Relaxed structures: Ag4TeO4S

In Ag4TeO4S, one Ag atom in 16 (3-fold site) was replaced by Cu or Zn. All runs used one cell of 40 atoms, in which the atoms and the lattice relaxed.

Ag4TeO4S (P213), relaxed in r2SCAN+D3(BJ):
{"group": "P2_13", "cell": {"a": 8.658}, "sites": [["Ag", "4a", 0.0094, 0.4906, 0.5094], ["Ag", "12b", 0.0262, 0.0928, 0.2932], ["O", "4a", 0.2238, 0.7238, 0.7762], ["O", "12b", 0.0075, 0.7199, 0.9569], ["S", "4a", 0.1262, 0.6262, 0.8738], ["Te", "4a", 0.1844, 0.8156, 0.3156]]}

Cu substituting for Ag (3-fold site) in Ag4TeO4S (P213), 1 in 16, relaxed in r2SCAN:
{"group": "R3", "cell": {"a": 12.314, "c": 14.999}, "sites": [["Ag", "9b", 0.0072, 0.4893, 0.9999], ["Ag", "9b", 0.0516, 0.7182, 0.927], ["Ag", "9b", 0.0635, 0.8154, 0.725], ["Ag", "9b", 0.1522, 0.0415, 0.1248], ["Ag", "9b", 0.1597, 0.1417, 0.5459], ["Cu", "3a", 0, 0, 0.9782], ["O", "3a", 0, 0, 0.2737], ["O", "9b", 0.0033, 0.2552, 0.7802], ["O", "9b", 0.0506, 0.1296, 0.4077], ["O", "9b", 0.0564, 0.1664, 0.9057], ["O", "9b", 0.0789, 0.3723, 0.9169], ["O", "9b", 0.1462, 0.3488, 0.5784], ["S", "3a", 0, 0, 0.3712], ["S", "9b", 0.0894, 0.4213, 0.546], ["Te", "3a", 0, 0, 0.6822], ["Te", "9b", 0.0442, 0.5897, 0.7741]]}

Cu substituting for Ag (3-fold site) in Ag4TeO4S (P213), 1 in 16, relaxed in PBEsol:
{"group": "R3", "cell": {"a": 12.178, "c": 14.828}, "sites": [["Ag", "9b", 0.0065, 0.4909, 0.9993], ["Ag", "9b", 0.0505, 0.7164, 0.9234], ["Ag", "9b", 0.0639, 0.8118, 0.7256], ["Ag", "9b", 0.1533, 0.0456, 0.1254], ["Ag", "9b", 0.157, 0.139, 0.5481], ["Cu", "3a", 0, 0, 0.9817], ["O", "3a", 0, 0, 0.2731], ["O", "9b", 0.0047, 0.2558, 0.7781], ["O", "9b", 0.052, 0.132, 0.4093], ["O", "9b", 0.0591, 0.1661, 0.9061], ["O", "9b", 0.0805, 0.375, 0.9173], ["O", "9b", 0.1475, 0.3488, 0.5782], ["S", "3a", 0, 0, 0.3719], ["S", "9b", 0.0892, 0.4219, 0.5458], ["Te", "3a", 0, 0, 0.687], ["Te", "9b", 0.0412, 0.5833, 0.7721]]}

Cu substituting for Ag (3-fold site) in Ag4TeO4S (P213), 1 in 16, relaxed in r2SCAN+D3(BJ):
{"group": "R3", "cell": {"a": 12.211, "c": 14.844}, "sites": [["Ag", "9b", 0.0069, 0.489, 0.9998], ["Ag", "9b", 0.0528, 0.7173, 0.9252], ["Ag", "9b", 0.0623, 0.8125, 0.7273], ["Ag", "9b", 0.154, 0.0448, 0.1236], ["Ag", "9b", 0.1568, 0.1389, 0.5474], ["Cu", "3a", 0, 0, 0.9787], ["O", "3a", 0, 0, 0.2726], ["O", "9b", 0.0046, 0.2605, 0.7793], ["O", "9b", 0.0472, 0.13, 0.4079], ["O", "9b", 0.056, 0.1645, 0.9029], ["O", "9b", 0.0808, 0.3722, 0.9194], ["O", "9b", 0.1462, 0.3481, 0.5784], ["S", "3a", 0, 0, 0.3709], ["S", "9b", 0.0887, 0.421, 0.5458], ["Te", "3a", 0, 0, 0.6877], ["Te", "9b", 0.041, 0.5833, 0.7729]]}

Zn substituting for Ag (3-fold site) in Ag4TeO4S (P213), 1 in 16, spin-polarized, relaxed in r2SCAN:
{"group": "R3", "cell": {"a": 12.382, "c": 15.042}, "sites": [["Ag", "9b", 0.0079, 0.484, 0.9989], ["Ag", "9b", 0.0568, 0.7153, 0.9338], ["Ag", "9b", 0.0573, 0.8118, 0.7248], ["Ag", "9b", 0.148, 0.0396, 0.1203], ["Ag", "9b", 0.1586, 0.1432, 0.5471], ["O", "3a", 0, 0, 0.2743], ["O", "9b", 0.0078, 0.2578, 0.78], ["O", "9b", 0.0492, 0.1289, 0.4079], ["O", "9b", 0.0589, 0.1626, 0.9011], ["O", "9b", 0.0833, 0.3671, 0.9189], ["O", "9b", 0.149, 0.3559, 0.5779], ["S", "3a", 0, 0, 0.3715], ["S", "9b", 0.0015, 0.2425, 0.8782], ["Te", "3a", 0, 0, 0.6818], ["Te", "9b", 0.0417, 0.5903, 0.7792], ["Zn", "3a", 0, 0, 0.9678]]}

Zn substituting for Ag (3-fold site) in Ag4TeO4S (P213), 1 in 16, spin-polarized, relaxed in PBEsol:
{"group": "R3", "cell": {"a": 12.249, "c": 14.858}, "sites": [["Ag", "9b", 0.0069, 0.4872, 0.9988], ["Ag", "9b", 0.0535, 0.7142, 0.9288], ["Ag", "9b", 0.0591, 0.8094, 0.7256], ["Ag", "9b", 0.1496, 0.044, 0.1221], ["Ag", "9b", 0.1564, 0.1396, 0.549], ["O", "3a", 0, 0, 0.2735], ["O", "9b", 0.0084, 0.2587, 0.7779], ["O", "9b", 0.0503, 0.1312, 0.4094], ["O", "9b", 0.0611, 0.1636, 0.9022], ["O", "9b", 0.0835, 0.3709, 0.9192], ["O", "9b", 0.1498, 0.3545, 0.5777], ["S", "3a", 0, 0, 0.3722], ["S", "9b", 0.0015, 0.2436, 0.8782], ["Te", "3a", 0, 0, 0.6866], ["Te", "9b", 0.0389, 0.5841, 0.7763], ["Zn", "3a", 0, 0, 0.9721]]}

Zn substituting for Ag (3-fold site) in Ag4TeO4S (P213), 1 in 16, spin-polarized, relaxed in r2SCAN+D3(BJ):
{"group": "R3", "cell": {"a": 12.277, "c": 14.842}, "sites": [["Ag", "9b", 0.0056, 0.4839, 0.9979], ["Ag", "9b", 0.0571, 0.8079, 0.7285], ["Ag", "9b", 0.06, 0.7163, 0.9329], ["Ag", "9b", 0.1501, 0.0441, 0.1186], ["Ag", "9b", 0.1518, 0.142, 0.5491], ["O", "3a", 0, 0, 0.2712], ["O", "9b", 0.0083, 0.2639, 0.7789], ["O", "9b", 0.0459, 0.1293, 0.4063], ["O", "9b", 0.0585, 0.1615, 0.8976], ["O", "9b", 0.0823, 0.366, 0.9223], ["O", "9b", 0.1515, 0.3561, 0.5773], ["S", "3a", 0, 0, 0.3697], ["S", "9b", 0.0007, 0.2429, 0.8779], ["Te", "3a", 0, 0, 0.689], ["Te", "9b", 0.0364, 0.5814, 0.78], ["Zn", "3a", 0, 0, 0.968]]}
